Relaxed structures: NbWSe4

The amount of Bi in NbWSe4 was varied, by putting it in place of one Se atom (next to 3 Nb) in cells of 24 and 6 atoms. In each cell the atoms and the lattice relaxed.

Bi substituting for Se (next to 3 Nb) in NbWSe4 (P-6m2), 6.25% Bi, relaxed in r2SCAN+D3(BJ) (VASP):
{"group": "P3m1", "cell": {"a": 6.679, "c": 13.379}, "sites": [["Bi", "1a", 0, 0, 0.1636], ["Nb", "1b", "1/3", "2/3", 0.9925], ["Nb", "3d", 0.3224, 0.1612, 0.987], ["Se", "1a", 0, 0, 0.8578], ["Se", "1b", "1/3", "2/3", 0.3816], ["Se", "1b", "1/3", "2/3", 0.6297], ["Se", "3d", 0.002, 0.501, 0.1204], ["Se", "3d", 0.3331, 0.1666, 0.6291], ["Se", "3d", 0.335, 0.1675, 0.3827], ["Se", "3d", 0.5016, 0.0031, 0.8645], ["W", "1a", 0, 0, 0.5055], ["W", "3d", 0.0011, 0.5005, 0.506]]}

Bi substituting for Se (next to 3 Nb) in NbWSe4 (P-6m2), 6.25% Bi, relaxed in rev-vdW-DF2 (VASP):
{"group": "P3m1", "cell": {"a": 6.672, "c": 13.425}, "sites": [["Bi", "1a", 0, 0, 0.1643], ["Nb", "1b", "1/3", "2/3", 0.9922], ["Nb", "3d", 0.325, 0.1625, 0.9869], ["Se", "1a", 0, 0, 0.8567], ["Se", "1b", "1/3", "2/3", 0.3804], ["Se", "1b", "1/3", "2/3", 0.6314], ["Se", "3d", 0.0025, 0.5013, 0.1215], ["Se", "3d", 0.3331, 0.1666, 0.6308], ["Se", "3d", 0.3351, 0.1676, 0.3817], ["Se", "3d", 0.5012, 0.0025, 0.8625], ["W", "1a", 0, 0, 0.5058], ["W", "3d", 0.0013, 0.5006, 0.5064]]}

Bi substituting for Se (next to 3 Nb) in NbWSe4 (P-6m2), 25% Bi, relaxed in r2SCAN+D3(BJ) (VASP):
6
Lattice="3.3141 0 0 -1.6571 2.8701 0 0 0 14.055" pbc="T T T"
Bi 1.657 0.957 2.045
Se 0 1.913 5.491
W 1.657 0.957 7.152
Se 0 1.913 8.813
Se 1.657 0.957 11.996
Nb 0 1.913 13.695

Bi substituting for Se (next to 3 Nb) in NbWSe4 (P-6m2), 25% Bi, relaxed in rev-vdW-DF2 (VASP):
6
Lattice="3.3181 0 0 -1.659 2.8735 0 0 0 14.0782" pbc="T T T"
Bi 1.659 0.958 2.06
Se 0 1.916 5.482
W 1.659 0.958 7.164
Se 0 1.916 8.847
Se 1.659 0.958 12.001
Nb 0 1.916 13.721
